Magnetic moments of Ni7SnO12 (R-3)

The starting structure is that of Mn7PbO12 (R-3), with Mn replaced by Ni, and Pb replaced by Sn.

Method
VASP relaxed the atoms and the lattice in PBE+U, with PBE PAW potentials (O, Ni_pv, Sn_d), a 520 eV cutoff, Gaussian smearing of 0.05 eV, U = 6.2 eV on Ni d and 5×5×5 k-points along the computed cell's own vectors. r2SCAN was run once at that geometry, with no U, from the same starting spins. The spins are collinear and spin–orbit coupling is left out, so no moment has an orbital part. An atom's moment is the part within a sphere round it, so the atoms' moments needn't add up to the cell's. In a test, such moments on V to Ni lay typically 0.2 to 0.4 μB from measured ordered moments. In a test, a search of spin orders like the one below ended with antiparallel spins for three in four known antiferromagnets, and with parallel ones for seven in eight ferromagnets.

Computing times, on virtual CPUs of a shared Intel Xeon server
Method | k-points | Work | Runs | Total CPU time
PBE+U (VASP) | 5×5×5 | 1 cell of 20 atoms, relaxed | 8 | 6.3 h
r2SCAN (VASP) | 5×5×5 | 1 cell of 20 atoms, fixed geometry | 1 | 44 min
A total includes any relaxation, mostly from another method's geometry, and further runs for band edges, spin states, other properties or references, whose cells and meshes can differ.

The PBE+U formation energy is against the pure elements, each relaxed by the same method but with no U on Ni. It includes the fitted corrections of Wang et al. (2021) that the Materials Project uses: −0.687 eV for each O and −2.541 eV for each Ni. In a test on known compounds, such values lay typically 0.05 eV per atom from measured enthalpies, and over 0.18 in one case of ten. It doesn't show whether the crystal is stable against other compounds.

Structure
The crystal is trigonal (R-3). Its 20-atom cell in POSCAR format:
Ni7SnO12
1.0
5.1616 2.98 2.0827
-5.1616 2.98 2.0827
0 -5.9601 2.0827
O Ni Sn
12 7 1
Direct
0.85 0.6529 0.2466
0.2466 0.85 0.6529
0.6529 0.2466 0.85
0.15 0.3471 0.7534
0.7534 0.15 0.3471
0.3471 0.7534 0.15
0.3935 0.2492 0.1098
0.1098 0.3935 0.2492
0.2492 0.1098 0.3935
0.6065 0.7508 0.8902
0.8902 0.6065 0.7508
0.7508 0.8902 0.6065
0.5 0.5 0
0 0.5 0.5
0.5 0 0.5
0 0 0.5
0.5 0 0
0 0.5 0
0.5 0.5 0.5
0 0 0

Spin moments in μB, in the same order of atoms:
PBE+U: −0.11 −0.11 −0.11 −0.11 −0.11 −0.11 −0.07 −0.07 −0.07 −0.07 −0.07 −0.07 1.26 1.26 1.26 1.22 1.22 1.22 1.76 0.01
r2SCAN: 0.10 0.10 0.10 0.10 0.10 0.10 0.04 0.04 0.04 0.04 0.04 0.04 0.92 0.92 0.92 0.89 0.89 0.89 1.62 0.00

Results
Net spin moment of the 20-atom cell: PBE+U gives 8.00 μB, r2SCAN gives 8.00 μB
Formation energy: PBE+U gives −1.052 eV/atom
Volume: PBE+U gives 9.61 Å³ per atom

In PBE+U the state given has parallel spins, and a gap at the computed k-points. Its spins started with sizes of 1 μB on Ni. The crystal was first relaxed from a start with parallel spins, and two other patterns of signs were then tried at that geometry. The first state is the one given. The nearest other had antiparallel spins that don't cancel, with a net moment of 2.00 μB for this cell, and lay 7 meV per atom of Ni above it. So small a difference leaves the true order open. The relaxation kept the symmetry of the atoms and their starting spins. Any distortions of under 0.02 Å were then averaged out.